Computed properties of ZrSc5Ru8In2 (P2/m)

This crystal was built from Hf3Ru4In (R-3m) by replacing 83.3% of the Hf by Sc in an ordered pattern, then replacing Hf by Zr.

Structure relaxed by r2SCAN in a DFT program. Relaxed separately: the hybrid HSE06, PBEsol and the machine-learned potential MACE-MPA-0.

Computing times, on virtual CPUs of a shared AMD EPYC server
Method | k-points | One run
r2SCAN | 7×4×4 | 2 min on 1 CPU
PBEsol | 7×4×4 | 74 s on 1 CPU
r2SCAN+SOC | 7×4×4 | 2.6 min on 6 CPUs
HSE06 | 7×4×4 | 2.4 min on 8 CPUs
MACE-MPA-0 | n/a | under 1 s on 1 CPU
One run is the wall time to compute the 16-atom cell from scratch, at fixed geometry with those k-points, plus any analysis of its bands, orbitals and charges, which differs between methods.

HSE06 tends to make a metal's bands too wide and its moments too large, so a GGA is often nearer to measurement. The density of states is a broadened average over interpolated bands, and can be 20% or more from the value at the Fermi level itself.

The crystal is monoclinic (P2/m). Its primitive cell in fractional coordinates:
a, b, c = 4.537, 7.822, 7.858 Å; α, β, γ = 109.61°, 90°, 90°
Ru 0 0.6303 0.8772
Ru 0.5 0.6286 0.3756
Ru 0 0.3697 0.1228
Ru 0.5 0.3714 0.6244
Ru 0.5 0.8754 0.1241
Ru 0 0.8758 0.6271
Ru 0.5 0.1246 0.8759
Ru 0 0.1242 0.3729
In 0.5 0.5 0
In 0 0.5 0.5
Zr 0 0 0
Sc 0.5 0 0.5
Sc 0 0.257 0.7497
Sc 0.5 0.2588 0.2555
Sc 0 0.743 0.2503
Sc 0.5 0.7412 0.7445

Property | r2SCAN | HSE06 | PBEsol | MACE-MPA-0
Formation energy (eV/atom) | −0.511 | −0.628 | −0.424 | −0.442
Volume per atom (Å³) | 16.42 | 16.30 | 16.05 | 16.81
Bulk modulus (GPa) | 165 | n/a | 170 | 143
Density of states within 0.4 eV of E_F (states/eV per atom) | 0.74 | 0.45 | 0.82 | n/a
Shear modulus (GPa) | 73 | n/a | 72 | 65
Debye temperature from elasticity (K) | 382 | n/a | 379 | 363
Highest phonon at Γ (cm⁻¹) | n/a | n/a | 285 | 228

It has no band gap in r2SCAN, and the states at the Fermi level are mainly Ru d. It has none in HSE06 either.

At 0 K, PBEsol finds no imaginary vibration at the zone centre.